Crystal record: Cs2PbZnF6 (Fm-3m)

This crystal was built from Rb2PbZnF6 (Fm-3m) by replacing Rb by Cs.

How was it computed?
Structure relaxed by r2SCAN in our DFT code. Also run on that structure: the hybrid HSE06 (our DFT code). Relaxed separately: PBEsol (our DFT code) and the machine-learned potential PET-MAD-S 1.6+D3(BJ).

Computing times, on virtual CPUs of a shared AMD EPYC server
Method | k-points | One run
r2SCAN (our DFT code) | 6×6×6 | 27 s on 1 CPU
PBEsol (our DFT code) | 6×6×6 | 20 s on 1 CPU
LAK (VASP) | 6×6×6 | not given
TASK (VASP) | 6×6×6 | not given
HSE06 (our DFT code) | 3×3×3 | 31 s on 1 CPU
DD-r2SCANH (VASP) | 3×3×3 | not given
HSE06+BSE (VASP) | 5×5×5 | not given
PET-MAD-S 1.6+D3(BJ) | n/a | 1 s on 1 CPU
One run is the wall time to compute the 10-atom cell from scratch, at fixed geometry with those k-points, plus any analysis of its bands, orbitals and charges, which differs between methods. One run of DD-r2SCANH (VASP) leaves out the run for its permittivity. The time of a method with +BSE in its name includes its semilocal bands and screening, but not the run whose gap it borrows.

Spin-orbit coupling is left out of the properties listed below, though the crystal holds Pb.

Where are the atoms?
The crystal is cubic, Fm-3m (No. 225), with a = 8.993 Å. Its sites are F 24e (0, 0, 0.272); Zn 4b (0, 0, 1/2); Cs 8c (1/4, 1/4, 1/4); Pb 4a (0, 0, 0). Zn has 6 F at 2.05 Å; Pb has 6 F at 2.44 Å.

What is known of its stability?
At 0 K, r2SCAN finds no imaginary vibration at the zone centre.

What does the calculation predict?
Property | r2SCAN | HSE06 | PBEsol | PET-MAD-S 1.6+D3(BJ)
Band gap (eV) | 4.74 | 5.77 | 4.04 | n/a
Formation energy (eV/atom) | −2.763 | n/a | −2.522 | −2.810
Volume per atom (Å³) | 18.18 | n/a | 18.00 | 17.93
Mean static permittivity | 11.3 | n/a | 12.9 | n/a
Bulk modulus (GPa) | n/a | n/a | 59 | 60
Harmonic-mean electron mass (m_e) | 0.862 | n/a | 0.779 | n/a
Harmonic-mean hole mass (m_e) | 0.87 | n/a | 0.86 | n/a
Long-wavelength refractive index | 1.65 | n/a | 1.71 | n/a
Shear modulus (GPa) | n/a | n/a | 24 | 25

In r2SCAN the gap is indirect; the valence edge is mainly F p. The hybrid DD-r2SCANH in the program VASP disagrees on the band gap, giving 7.83 eV. Excitons were added by the Bethe-Salpeter equation (HSE06+BSE, in VASP), on PBEsol bands moved rigidly to the gap of HSE06. In tests, such excitons' binding energies lay up to 35% above those of published calculations. The ions are held still. In a polar crystal their screening weakens the real binding, at times severalfold if it is well under 1 eV. The equation's k-mesh and limited bands can put its refractive index 5% off, or 10% near the absorption edge. HSE06's gap is often 1 to 3 eV too narrow in a wide-gap crystal, and about 1 eV in a thin film, which puts the excitons too low by as much, and an index up to 15% too high. In HSE06+BSE, the lowest direct exciton's binding energy is 1.18 eV, the lowest bright exciton's energy is 5.50 eV and the mean refractive index at 589 nm is 1.76. The binding energy counts from the smallest direct gap, and that exciton is dark or weak.